Relaxed structures: CdZnW2O8

Hydrostatic pressure was applied to CdZnW2O8. The atoms and the lattice relaxed at each pressure.

CdZnW2O8 (P2), at 5 GPa, relaxed in PBEsol (VASP):
{"group": "P2", "cell": {"a": 4.787, "b": 5.756, "c": 4.968, "beta": 90.94}, "sites": [["Cd", "1c", 0.5, 0.32, 0], ["O", "2e", 0.2018, 0.0936, 0.1898], ["O", "2e", 0.2218, 0.8941, 0.6908], ["O", "2e", 0.2513, 0.3814, 0.6287], ["O", "2e", 0.2525, 0.6299, 0.1611], ["W", "1a", 0, 0.8181, 0], ["W", "1b", 0, 0.1764, 0.5], ["Zn", "1d", 0.5, 0.6873, 0.5]]}

CdZnW2O8 (P2), at 10 GPa, relaxed in PBEsol (VASP):
{"group": "P2", "cell": {"a": 4.744, "b": 5.687, "c": 4.933, "beta": 90.94}, "sites": [["Cd", "1c", 0.5, 0.3181, 0], ["O", "2e", 0.2043, 0.0921, 0.1907], ["O", "2e", 0.2249, 0.8958, 0.6915], ["O", "2e", 0.2515, 0.3863, 0.63], ["O", "2e", 0.2527, 0.6261, 0.163], ["W", "1a", 0, 0.8162, 0], ["W", "1b", 0, 0.1781, 0.5], ["Zn", "1d", 0.5, 0.687, 0.5]]}

CdZnW2O8 (P2), at 20 GPa, relaxed in PBEsol (VASP):
{"group": "P2", "cell": {"a": 4.68, "b": 5.569, "c": 4.869, "beta": 91.08}, "sites": [["Cd", "1c", 0.5, 0.3133, 0], ["O", "2e", 0.2088, 0.0884, 0.1939], ["O", "2e", 0.2303, 0.8995, 0.6942], ["O", "2e", 0.2509, 0.395, 0.6339], ["O", "2e", 0.2527, 0.6188, 0.167], ["W", "1a", 0, 0.8119, 0], ["W", "1b", 0, 0.1818, 0.5], ["Zn", "1d", 0.5, 0.6894, 0.5]]}
